Crystal record: MgZnCd2O4 (Pmma)

MgZnCd2O4 was modelled from NiO (Fm-3m) by replacing Ni by Cd, then replacing 50% of the Cd by Zn in an ordered pattern, then making a 2 + 2 superlattice of Zn and Mg (110) planes ({100} on the underlying cubic axes).

We optimised the atoms and lattice with plane-wave PBEsol in VASP, keeping the symmetry. For comparison we relaxed it with the machine-learned potential SevenNet-0.

Computing times, on virtual CPUs of a shared server
Method | k-points | Work | Runs | Total CPU time
PBEsol (VASP) | 7×7×3 to 11×11×8 | 4 cells of 4 to 16 atoms, relaxed | 24 | 78 min
SevenNet-0 | n/a | 4 cells of 4 to 16 atoms, relaxed, some with elastic constants | 74 | 0.8 min
This crystal was computed as one of a series. A total includes any relaxation, mostly from another method's geometry, and further runs for band edges, spin states, other properties or references, whose cells and meshes can differ.

A machine-learned potential finds that this structure, once disturbed, distorts and gains at least 118 meV per atom. The density of states is a broadened average over interpolated bands, and can be 20% or more from the value at the Fermi level itself. A review of the runs doubts the density of states, as the average over energy may be centred away from the program's own Fermi level.

The crystal is orthorhombic (Pmma). Its primitive cell in extended XYZ format, in Å:
16
Lattice="4.5237 0 0 0 4.5301 0 0 0 9.0557" pbc="T T T"
O 2.262 0 9.05
O 2.262 0 4.529
O 2.262 2.265 2.27
O 2.262 2.265 6.791
O 0 2.265 0.016
O 0 2.265 4.524
O 0 0 2.248
O 0 0 6.796
Mg 0 0 9.042
Mg 0 2.265 2.278
Zn 0 0 4.538
Zn 0 2.265 6.782
Cd 2.262 2.265 9.054
Cd 2.262 2.265 4.534
Cd 2.262 0 2.266
Cd 2.262 0 6.786

At 0 K, SevenNet-0 finds it unstable, with imaginary vibration at the zone centre (down to 81i cm⁻¹).

Property | Method and value
Formation energy (eV/atom) | PBEsol gives −1.468, SevenNet-0 gives −1.435
Volume per atom (Å³) | PBEsol gives 11.60, SevenNet-0 gives 12.18
Density of states within 0.4 eV of E_F (states/eV per atom) | PBEsol gives 0.02

It has no band gap in PBEsol.